Relaxed structures: Hf2Cu

In Hf2Cu, one Hf atom in 18 was replaced by Ti or Zr. All runs used one cell of 27 atoms, in which the atoms and the lattice relaxed.

Hf2Cu (I4/mmm), relaxed in PBE (GPAW):
{"group": "I4/mmm", "cell": {"a": 3.185, "c": 11.195}, "sites": [["Cu", "2a", 0, 0, 0], ["Hf", "4e", 0, 0, 0.3436]]}

Ti substituting for Hf in Hf2Cu (I4/mmm), 1 in 18, relaxed in PBE (GPAW):
{"group": "I4mm", "cell": {"a": 9.522, "c": 11.169}, "sites": [["Cu", "2a", 0, 0, 0.6669], ["Cu", "8c", 0.1606, 0.1606, 0.1641], ["Cu", "8d", 0, 0.3354, 0.6667], ["Hf", "2a", 0, 0, 0.325], ["Hf", "8c", 0.1665, 0.1665, 0.8234], ["Hf", "8c", 0.1672, 0.1672, 0.5122], ["Hf", "8d", 0, 0.331, 0.0109], ["Hf", "8d", 0, 0.3329, 0.3242], ["Ti", "2a", 0, 0, 0.002]]}

Zr substituting for Hf in Hf2Cu (I4/mmm), 1 in 18, relaxed in PBE (GPAW):
{"group": "I4mm", "cell": {"a": 9.562, "c": 11.198}, "sites": [["Cu", "2a", 0, 0, 0.6667], ["Cu", "8c", 0.1681, 0.1681, 0.1676], ["Cu", "8d", 0, 0.3329, 0.6668], ["Hf", "2a", 0, 0, 0.3231], ["Hf", "8c", 0.1667, 0.1667, 0.5098], ["Hf", "8c", 0.1668, 0.1668, 0.8228], ["Hf", "8d", 0, 0.3334, 0.3227], ["Hf", "8d", 0, 0.3339, 0.0101], ["Zr", "2a", 0, 0, 0.0111]]}
